Computed properties of Ca2H3PO6 (P-62m)

This crystal was derived from Sr2H3NO6 (P-62m) by replacing Sr by Ca, then replacing N by P.

r2SCAN: meta-GGA DFT (our DFT code), gave the structure
HSE06@PBE: hybrid DFT (GPAW), at the r2SCAN geometry
PBEsol: plane-wave DFT (VASP), relaxed for itself

Computing times, on virtual CPUs of a shared Intel Xeon (Granite Rapids) server
Method | k-points | One run
r2SCAN (our DFT code) | 5×5×7 | 32 s on 1 CPU
PBEsol (VASP) | 5×5×7 | not given
r2SCAN+D3(BJ)-ATM (our DFT code) | 5×5×7 | 30 s on 1 CPU
HSE06@PBE (GPAW) | 3×3×4 | not given
One run is the wall time to compute the 12-atom cell from scratch, at fixed geometry with those k-points, plus any analysis of its bands, orbitals and charges, which differs between methods.

A machine-learned potential finds that this structure, once disturbed, distorts and gains at least 11 meV per atom. The formation energy's elemental references include orthorhombic P.

data_Ca2H3PO6
_symmetry_space_group_name_H-M 'P-62m'
_symmetry_Int_Tables_number 189
_cell_length_a 6.498
_cell_length_b 6.498
_cell_length_c 3.416
_cell_angle_alpha 90
_cell_angle_beta 90
_cell_angle_gamma 120
loop_
_atom_site_label
_atom_site_fract_x
_atom_site_fract_y
_atom_site_fract_z
H1 0 0.3045 0
P1 0 0 0.5
O1 0 0.7731 0.5
O2 0 0.452 0
Ca1 0.3333 0.6667 0.5

P has 3 O at 1.47 Å.

At 0 K, r2SCAN finds it unstable against strain, though r2SCAN+D3(BJ)-ATM in our DFT code finds no imaginary vibration at the zone centre.

Band gap (eV): r2SCAN gives 2.06, HSE06@PBE gives 3.43, PBEsol gives 1.29
Formation energy (eV/atom): r2SCAN gives −2.110, PBEsol gives −2.031
Volume per atom (Å³): r2SCAN gives 10.41, PBEsol gives 10.24
Mean static permittivity: r2SCAN gives 12.0
Harmonic-mean electron mass (m_e): r2SCAN gives 0.590, PBEsol gives 0.497
Long-wavelength refractive index: r2SCAN gives 1.73

In r2SCAN the gap is direct.